Relaxed structures: Zr3AgZn2

In Zr3AgZn2, a fraction x of the Ag atoms was replaced by Au. Every composition used one cell of 12 atoms with 2 of these sites, and the atoms and the lattice relaxed.

Zr3AgZn2 (P4/mmm), relaxed in PBEsol (doubtful: the cells may differ in a second way, such as a distortion that only some of them made, so their differences needn't come from the stated change):
{"group": "P4/mmm", "cell": {"a": 3.086, "c": 11.505}, "sites": [["Ag", "1d", 0.5, 0.5, 0.5], ["Zn", "2h", 0.5, 0.5, 0.1625], ["Zr", "1a", 0, 0, 0], ["Zr", "2g", 0, 0, 0.3216]]}

Zr3AuZn2 (P4/mmm), relaxed in PBEsol:
{"group": "P4/mmm", "cell": {"a": 3.235, "c": 10.503}, "sites": [["Au", "1d", 0.5, 0.5, 0.5], ["Zn", "2h", 0.5, 0.5, 0.1617], ["Zr", "1a", 0, 0, 0], ["Zr", "2g", 0, 0, 0.3233]]}
